Relaxed structures: Al4PAs2Sb

The As and Sb atoms of Al4PAs2Sb were arranged in different patterns on the sites that they share. All patterns used one cell of 16 atoms with 6 of these sites, and the atoms and the lattice relaxed.

Al4PAs2Sb (Amm2), relaxed in PBEsol (VASP):
{"group": "Amm2", "cell": {"a": 8.133, "b": 8.135, "c": 11.493}, "sites": [["Al", "2a", 0, 0, 0.1284], ["Al", "2a", 0, 0, 0.6156], ["Al", "2b", 0.5, 0, 0.1202], ["Al", "2b", 0.5, 0, 0.6073], ["Al", "8f", 0.257, 0.2399, 0.3821], ["As", "4c", 0.2539, 0, 0.2502], ["As", "4d", 0, 0.2479, 0.9995], ["P", "4e", 0.5, 0.2487, 0.0001], ["Sb", "4c", 0.2541, 0, 0.7503]]}
